Relaxed structures: MoN

Films of MoN with (11-20) faces were cut to different thicknesses. Each has the bulk's composition, and bare surfaces. The in-plane lattice was held at the bulk's, and all atoms relaxed.

The (11-20) surface of MoN (P63/mmc), 4.2 Å film, relaxed in LDA:
24
Lattice="11.2282 0 0 0 4.8807 0 0 0 15.8179" pbc="T T F"
N 6.977 0.87 6.572
N 9.865 0.87 6.572
N 1.363 4.011 6.572
N 4.251 4.011 6.572
Mo 8.421 2.272 6.699
Mo 0 2.44 6.684
Mo 5.614 2.44 6.684
Mo 2.807 2.608 6.699
Mo 0 0 7.909
Mo 5.614 0 7.909
Mo 8.421 0.01 7.909
N 1.394 1.546 7.909
N 4.221 1.546 7.909
N 7.008 3.335 7.909
N 9.835 3.335 7.909
Mo 2.807 4.87 7.909
Mo 8.421 2.272 9.119
Mo 0 2.44 9.134
Mo 5.614 2.44 9.134
Mo 2.807 2.608 9.119
N 6.977 0.87 9.245
N 9.865 0.87 9.245
N 1.363 4.011 9.245
N 4.251 4.011 9.245

The (11-20) surface of MoN (P63/mmc), 5.6 Å film, relaxed in LDA:
32
Lattice="11.2282 0 0 0 4.8807 0 0 0 17.2268" pbc="T T F"
N 6.986 0.904 6.59
N 9.857 0.904 6.59
Mo 8.421 2.347 6.641
Mo 2.807 2.533 6.641
N 1.372 3.977 6.59
N 4.242 3.977 6.59
Mo 0 2.44 6.762
Mo 5.614 2.44 6.762
Mo 0 0 7.855
Mo 5.614 0 7.855
Mo 8.421 0.064 7.853
N 1.492 1.561 7.875
N 4.122 1.561 7.875
N 7.106 3.319 7.875
N 9.737 3.319 7.875
Mo 2.807 4.817 7.853
N 7.106 0.879 9.352
N 9.737 0.879 9.352
Mo 0 2.44 9.372
Mo 2.807 2.376 9.374
Mo 5.614 2.44 9.372
Mo 8.421 2.504 9.374
N 1.492 4.002 9.352
N 4.122 4.002 9.352
Mo 0 0 10.465
Mo 5.614 0 10.465
Mo 2.807 0.093 10.586
N 1.372 1.537 10.637
N 4.242 1.537 10.637
N 6.986 3.344 10.637
N 9.857 3.344 10.637
Mo 8.421 4.788 10.586

The (11-20) surface of MoN (P63/mmc), 7.0 Å film, relaxed in LDA:
40
Lattice="11.2282 0 0 0 4.8807 0 0 0 18.6358" pbc="T T F"
N 6.996 0.892 6.568
N 9.846 0.892 6.568
Mo 8.421 2.321 6.613
Mo 2.807 2.56 6.613
N 1.382 3.989 6.568
N 4.232 3.989 6.568
Mo 0 2.44 6.691
Mo 5.614 2.44 6.691
Mo 0 0 7.831
Mo 5.614 0 7.831
Mo 8.421 0.025 7.854
N 1.469 1.6 7.892
N 4.145 1.6 7.892
N 7.083 3.28 7.892
N 9.759 3.28 7.892
Mo 2.807 4.856 7.854
N 7.078 0.821 9.318
N 9.764 0.821 9.318
Mo 0 2.44 9.318
Mo 2.807 2.4 9.318
Mo 5.614 2.44 9.318
Mo 8.421 2.481 9.318
N 1.464 4.06 9.318
N 4.15 4.06 9.318
N 1.469 1.6 10.744
N 4.145 1.6 10.744
N 7.083 3.28 10.744
N 9.759 3.28 10.744
Mo 0 0 10.804
Mo 5.614 0 10.804
Mo 8.421 0.025 10.782
Mo 2.807 4.856 10.782
Mo 0 2.44 11.944
Mo 5.614 2.44 11.944
Mo 8.421 2.321 12.023
Mo 2.807 2.56 12.023
N 6.996 0.892 12.068
N 9.846 0.892 12.068
N 1.382 3.989 12.068
N 4.232 3.989 12.068
